Relaxed structures: ZrTa2C3

In ZrTa2C3, one C atom in 18 (site 2 of 4) was replaced by B or N. All runs used one cell of 36 atoms, in which the atoms and the lattice relaxed.

B substituting for C (site 2 of 4) in ZrTa2C3 (P-3m1), 1 in 18, relaxed in r2SCAN (VASP):
{"group": "P31m", "cell": {"a": 5.575, "c": 15.769}, "sites": [["B", "1a", 0, 0, 0.8227], ["C", "1a", 0, 0, 0.3383], ["C", "2b", "1/3", "2/3", 0.3382], ["C", "2b", "1/3", "2/3", 0.8219], ["C", "3c", 0, 0.3332, 0.4997], ["C", "3c", 0, 0.3333, 0.0013], ["C", "3c", 0, 0.6668, 0.6606], ["C", "3c", 0, 0.6669, 0.1783], ["Ta", "1a", 0, 0, 0.5799], ["Ta", "2b", "1/3", "2/3", 0.5804], ["Ta", "3c", 0, 0.3335, 0.2575], ["Ta", "3c", 0, 0.3359, 0.7423], ["Ta", "3c", 0, 0.6661, 0.4184], ["Zr", "1a", 0, 0, 0.0875], ["Zr", "2b", "1/3", "2/3", 0.0877], ["Zr", "3c", 0, 0.6625, 0.9136]]}

B substituting for C (site 2 of 4) in ZrTa2C3 (P-3m1), 1 in 18, relaxed in PBEsol (VASP):
{"group": "P31m", "cell": {"a": 5.539, "c": 15.667}, "sites": [["B", "1a", 0, 0, 0.8231], ["C", "1a", 0, 0, 0.3381], ["C", "2b", "1/3", "2/3", 0.338], ["C", "2b", "1/3", "2/3", 0.8224], ["C", "3c", 0, 0.3332, 0.4997], ["C", "3c", 0, 0.3332, 0.0011], ["C", "3c", 0, 0.6669, 0.1779], ["C", "3c", 0, 0.6669, 0.6609], ["Ta", "1a", 0, 0, 0.5803], ["Ta", "2b", "1/3", "2/3", 0.5803], ["Ta", "3c", 0, 0.3334, 0.2573], ["Ta", "3c", 0, 0.3373, 0.7422], ["Ta", "3c", 0, 0.6664, 0.4184], ["Zr", "1a", 0, 0, 0.0875], ["Zr", "2b", "1/3", "2/3", 0.0879], ["Zr", "3c", 0, 0.6618, 0.9137]]}

N substituting for C (site 2 of 4) in ZrTa2C3 (P-3m1), 1 in 18, relaxed in r2SCAN (VASP):
{"group": "P31m", "cell": {"a": 5.558, "c": 15.74}, "sites": [["C", "1a", 0, 0, 0.3382], ["C", "2b", "1/3", "2/3", 0.3385], ["C", "2b", "1/3", "2/3", 0.8228], ["C", "3c", 0, 0.3333, 0.5002], ["C", "3c", 0, 0.3341, 0.999], ["C", "3c", 0, 0.6653, 0.6625], ["C", "3c", 0, 0.6664, 0.1775], ["N", "1a", 0, 0, 0.8219], ["Ta", "1a", 0, 0, 0.586], ["Ta", "2b", "1/3", "2/3", 0.5806], ["Ta", "3c", 0, 0.3322, 0.2567], ["Ta", "3c", 0, 0.3432, 0.7423], ["Ta", "3c", 0, 0.6697, 0.4184], ["Zr", "1a", 0, 0, 0.0862], ["Zr", "2b", "1/3", "2/3", 0.0872], ["Zr", "3c", 0, 0.6657, 0.9132]]}

N substituting for C (site 2 of 4) in ZrTa2C3 (P-3m1), 1 in 18, relaxed in PBEsol (VASP):
{"group": "P31m", "cell": {"a": 5.52, "c": 15.648}, "sites": [["C", "1a", 0, 0, 0.3381], ["C", "2b", "1/3", "2/3", 0.3383], ["C", "2b", "1/3", "2/3", 0.8232], ["C", "3c", 0, 0.3331, 0.5002], ["C", "3c", 0, 0.3342, 0.999], ["C", "3c", 0, 0.6659, 0.6626], ["C", "3c", 0, 0.6664, 0.1771], ["N", "1a", 0, 0, 0.8221], ["Ta", "1a", 0, 0, 0.5843], ["Ta", "2b", "1/3", "2/3", 0.5813], ["Ta", "3c", 0, 0.333, 0.2565], ["Ta", "3c", 0, 0.34, 0.7427], ["Ta", "3c", 0, 0.6679, 0.4185], ["Zr", "1a", 0, 0, 0.0865], ["Zr", "2b", "1/3", "2/3", 0.087], ["Zr", "3c", 0, 0.6663, 0.9131]]}
